Relaxed structures: Mo2Ru3Co

A uniaxial stress strained Mo2Ru3Co along [010]. Positive strain is tensile. Indices refer to the conventional cell of the ordered crystal (Cm). The atoms and the rest of the lattice relaxed, so that the only stress is the imposed one.

Mo2Ru3Co (Cm), +0.8% uniaxial strain along [010], relaxed in PBE (VASP):
{"group": "Cm", "cell": {"a": 9.785, "b": 2.766, "c": 6.387, "beta": 104.25}, "sites": [["Co", "2a", 0.4742, 0, 0.1961], ["Mo", "2a", 0.0275, 0.5, 0.8142], ["Mo", "2a", 0.3621, 0.5, 0.4588], ["Ru", "2a", 0.1375, 0, 0.5273], ["Ru", "2a", 0.1925, 0, 0.1379], ["Ru", "2a", 0.3062, 0.5, 0.8655]]}

Mo2Ru3Co (Cm), +1.6% uniaxial strain along [010], relaxed in PBE (VASP):
{"group": "Cm", "cell": {"a": 9.766, "b": 2.788, "c": 6.372, "beta": 104.32}, "sites": [["Co", "2a", 0.4744, 0, 0.1967], ["Mo", "2a", 0.0272, 0.5, 0.8138], ["Mo", "2a", 0.3617, 0.5, 0.4582], ["Ru", "2a", 0.1376, 0, 0.5278], ["Ru", "2a", 0.1923, 0, 0.1376], ["Ru", "2a", 0.3068, 0.5, 0.866]]}

Mo2Ru3Co (Cm), +2.4% uniaxial strain along [010], relaxed in PBE (VASP):
{"group": "Cm", "cell": {"a": 9.744, "b": 2.81, "c": 6.357, "beta": 104.4}, "sites": [["Co", "2a", 0.4745, 0, 0.1973], ["Mo", "2a", 0.027, 0.5, 0.8133], ["Mo", "2a", 0.3613, 0.5, 0.4575], ["Ru", "2a", 0.1377, 0, 0.5283], ["Ru", "2a", 0.192, 0, 0.1373], ["Ru", "2a", 0.3074, 0.5, 0.8664]]}

Mo2Ru3Co (Cm), +2.4% uniaxial strain along [010], other dimensions held, relaxed in PBE (VASP):
{"group": "Cm", "cell": {"a": 9.807, "b": 2.81, "c": 6.401, "beta": 104.19}, "sites": [["Co", "2a", 0.4745, 0, 0.197], ["Mo", "2a", 0.0273, 0.5, 0.8139], ["Mo", "2a", 0.3615, 0.5, 0.4581], ["Ru", "2a", 0.1375, 0, 0.528], ["Ru", "2a", 0.1924, 0, 0.1374], ["Ru", "2a", 0.3068, 0.5, 0.8655]]}
